Crystal record: AuNi3 (Pmmm)

AuNi3 was built from PdNi3 (Pmmm; itself made from Ni by substitution) by replacing Pd by Au.

How was it computed?
Structure relaxed by PBEsol in the program Quantum ESPRESSO. Also run on that structure: revTPSS (VASP). Relaxed separately: the machine-learned potential PET-OMat-S and LDA (VASP).

Computing times, on virtual CPUs of a shared server
Method | k-points | One run
PBEsol (Quantum ESPRESSO) | 14×10×7 | 1.9 min on 8 CPUs
LDA (VASP) | 14×10×7 | not given
revTPSS (VASP) | 14×10×7 | not given
PET-OMat-S | n/a | under 1 s on 1 CPU
One run is the wall time to compute the 4-atom cell from scratch, at fixed geometry with those k-points, plus any analysis of its bands, orbitals and charges, which differs between methods.

The density of states is a broadened average over interpolated bands, and can be 20% or more from the value at the Fermi level itself. The Fermi velocity is from interpolated bands, which at times puts it 10 to 20% too low. Bulk AuNi3 was computed with parallel spins. At its relaxed geometry under PBEsol, one antiparallel start ends within 15 meV per magnetic atom, so the true order is left open.

Where are the atoms?
The crystal is orthorhombic (Pmmm). Its primitive cell in POSCAR format:
AuNi3
1.0
2.6539 0 0
0 3.409 0
0 0 5.3561
Ni Au
3 1
Direct
0 0 0
0.5 0.5 0.2211
0.5 0.5 0.7789
0 0 0.5

What is known of its stability?
At 0 K, PET-OMat-S finds no imaginary vibration in a supercell of 64 atoms. In PBEsol it is unstable against its elements.

What does the calculation predict?
Formation energy (eV/atom): PBEsol gives 0.094, PET-OMat-S gives 0.084, LDA gives 0.092
Spin moment per atom (μB): PBEsol gives 0.44, revTPSS gives 0.45, LDA gives 0.39
Volume per atom (Å³): PBEsol gives 12.11, PET-OMat-S gives 12.59, LDA gives 11.78
Bulk modulus (GPa): PET-OMat-S gives 179
Density of states at E_F (states/eV per atom): PBEsol gives 1.51, revTPSS gives 1.26, LDA gives 1.52
Mean Fermi velocity (10⁵ m/s): PBEsol gives 2.1, revTPSS gives 2.3, LDA gives 2.0

It has no band gap in PBEsol, and the states at the Fermi level are mainly Ni d.